Relaxed structures: IrRhAl4

Films of IrRhAl4 with (010) faces were cut to different thicknesses. Each has the bulk's composition, and bare surfaces. Indices refer to the conventional cell of the ordered crystal (C2/m). The in-plane lattice was held at the bulk's, and all atoms relaxed.

IrRhAl4 (C2/m), relaxed in PBEsol:
{"group": "C2/m", "cell": {"a": 8.564, "b": 3.561, "c": 5.825, "beta": 109.86}, "sites": [["Al", "4i", 0.1606, 0.5, 0.8312], ["Al", "4i", 0.1622, 0.5, 0.3303], ["Ir", "2c", 0, 0, 0.5], ["Rh", "2a", 0, 0, 0]]}

The (010) surface of IrRhAl4 (C2/m), 3.6 Å film, relaxed in r2SCAN:
12
Lattice="5.8363 0 0 -2.914 8.0735 0 0 0 14.7841" pbc="T T F"
Al 4.391 1.899 6.273
Al 1.452 1.952 6.323
Al 1.471 6.122 6.323
Al -1.468 6.175 6.273
Ir 2.918 0 6.933
Rh 0 0 6.995
Rh -1.457 4.037 7.789
Ir 1.461 4.037 7.851
Al -0.011 2.138 8.511
Al 2.928 2.085 8.461
Al 2.934 5.936 8.511
Al -0.005 5.988 8.461

The (010) surface of IrRhAl4 (C2/m), 3.6 Å film, relaxed in PBEsol:
12
Lattice="5.8253 -0.0001 0 -2.9087 8.0551 0 0 0 14.7841" pbc="T T F"
Al 1.447 1.934 6.309
Al 4.384 1.883 6.259
Al 1.469 6.121 6.309
Al -1.468 6.172 6.259
Rh 0 0 7.039
Ir 2.913 0 6.967
Rh -1.454 4.028 7.745
Ir 1.458 4.027 7.818
Al -0.014 2.144 8.525
Al 2.924 2.093 8.475
Al 2.93 5.911 8.525
Al -0.007 5.962 8.475

The (010) surface of IrRhAl4 (C2/m), 5.4 Å film, relaxed in r2SCAN:
18
Lattice="5.8363 0 0 -2.914 8.0735 0 0 0 16.5682" pbc="T T F"
Al 4.381 1.376 6.536
Al 1.455 1.451 6.525
Al 1.467 6.623 6.525
Al -1.458 6.697 6.536
Rh -1.457 4.037 6.655
Ir 1.461 4.037 6.709
Rh 0 0 8.284
Ir 2.918 0 8.284
Al -0.03 2.787 8.284
Al 2.948 2.771 8.284
Al -0.026 5.302 8.284
Al 2.952 5.286 8.284
Rh -1.457 4.037 9.913
Ir 1.461 4.037 9.86
Al 4.381 1.376 10.032
Al 1.455 1.451 10.043
Al 1.467 6.623 10.043
Al -1.458 6.697 10.032

The (010) surface of IrRhAl4 (C2/m), 5.4 Å film, relaxed in PBEsol:
18
Lattice="5.8253 -0.0001 0 -2.9087 8.0551 0 0 0 16.5682" pbc="T T F"
Al 1.452 1.439 6.504
Al 4.372 1.382 6.519
Al 1.465 6.616 6.504
Al -1.455 6.673 6.519
Rh -1.454 4.028 6.668
Ir 1.458 4.027 6.699
Rh 0 0 8.284
Ir 2.913 0 8.284
Al -0.02 2.774 8.284
Al 2.933 2.759 8.284
Al -0.017 5.296 8.284
Al 2.936 5.281 8.284
Rh -1.454 4.028 9.9
Ir 1.458 4.027 9.87
Al 4.372 1.382 10.049
Al -1.455 6.673 10.049
Al 1.452 1.439 10.064
Al 1.465 6.616 10.064

The (010) surface of IrRhAl4 (C2/m), 7.1 Å film, relaxed in r2SCAN:
24
Lattice="5.8363 0 0 -2.914 8.0735 0 0 0 18.3523" pbc="T T F"
Al 1.44 1.501 6.521
Al 4.398 1.492 6.522
Al -1.475 6.581 6.522
Al 1.483 6.573 6.521
Rh -1.457 4.037 6.767
Ir 1.461 4.037 6.778
Ir 2.918 0 8.008
Rh 0 0 8.112
Al 2.919 2.767 8.349
Al 0.003 5.307 8.349
Al 0.003 2.795 8.379
Al 2.919 5.278 8.379
Al 4.376 1.242 9.973
Al 1.46 1.27 10.003
Al -1.454 6.832 9.973
Al 1.462 6.804 10.003
Rh -1.457 4.037 10.24
Ir 1.461 4.037 10.345
Rh 0 0 11.585
Ir 2.918 0 11.574
Al -0.018 2.544 11.831
Al 2.94 2.536 11.832
Al -0.017 5.538 11.832
Al 2.941 5.529 11.831

The (010) surface of IrRhAl4 (C2/m), 7.1 Å film, relaxed in PBEsol:
24
Lattice="5.8253 -0.0001 0 -2.9087 8.0551 0 0 0 18.3523" pbc="T T F"
Al 1.441 1.488 6.501
Al 4.387 1.481 6.502
Al -1.471 6.574 6.502
Al 1.475 6.567 6.501
Rh -1.454 4.028 6.764
Ir 1.458 4.027 6.773
Ir 2.913 0 8.035
Rh 0 0 8.128
Al 2.915 2.757 8.347
Al 0.002 5.298 8.347
Al 0.002 2.782 8.372
Al 2.915 5.272 8.372
Al 4.369 1.245 9.98
Al 1.456 1.27 10.006
Al -1.453 6.81 9.98
Al 1.46 6.785 10.006
Rh -1.454 4.028 10.225
Ir 1.458 4.027 10.317
Rh 0 0 11.588
Ir 2.913 0 11.579
Al -0.016 2.546 11.85
Al 2.93 2.539 11.851
Al -0.013 5.516 11.851
Al 2.933 5.509 11.85
